Relaxed structures: PdNiCuSn

In PdNiCuSn, every Cu atom was replaced by Ag, In or Au. Each began in the structure of PdNiCuSn, and the atoms and the lattice relaxed within its symmetry.

PdNiCuSn (I-4m2), relaxed in rev-vdW-DF2 (VASP):
{"group": "I-4m2", "cell": {"a": 3.932, "c": 7.435}, "sites": [["Cu", "2d", 0, 0.5, 0.75], ["Ni", "2a", 0, 0, 0], ["Pd", "2b", 0, 0, 0.5], ["Sn", "2c", 0, 0.5, 0.25]]}

PdNiInSn (started in F-43m), relaxed in rev-vdW-DF2 (VASP):
{"group": "I-4m2", "cell": {"a": 4.582, "c": 6.478}, "sites": [["In", "2d", 0, 0.5, 0.75], ["Ni", "2a", 0, 0, 0], ["Pd", "2b", 0, 0, 0.5], ["Sn", "2c", 0, 0.5, 0.25]]}

PdNiAuSn (I-4m2), relaxed in rev-vdW-DF2 (VASP):
{"group": "I-4m2", "cell": {"a": 4.252, "c": 7.032}, "sites": [["Au", "2d", 0, 0.5, 0.75], ["Ni", "2a", 0, 0, 0], ["Pd", "2b", 0, 0, 0.5], ["Sn", "2c", 0, 0.5, 0.25]]}

PdNiAgSn (I-4m2), held on the lattice of PdNiCuSn, spin-polarized, relaxed in PBEsol (our DFT code):
{"group": "I-4m2", "cell": {"a": 3.892, "c": 7.375}, "sites": [["Ag", "2d", 0, 0.5, 0.75], ["Ni", "2a", 0, 0, 0], ["Pd", "2b", 0, 0, 0.5], ["Sn", "2c", 0, 0.5, 0.25]]}

PdNiAgSn (I-4m2), held on the lattice of PdNiCuSn, spin-polarized, relaxed in rev-vdW-DF2 (VASP):
{"group": "I-4m2", "cell": {"a": 3.932, "c": 7.435}, "sites": [["Ag", "2d", 0, 0.5, 0.75], ["Ni", "2a", 0, 0, 0], ["Pd", "2b", 0, 0, 0.5], ["Sn", "2c", 0, 0.5, 0.25]]}
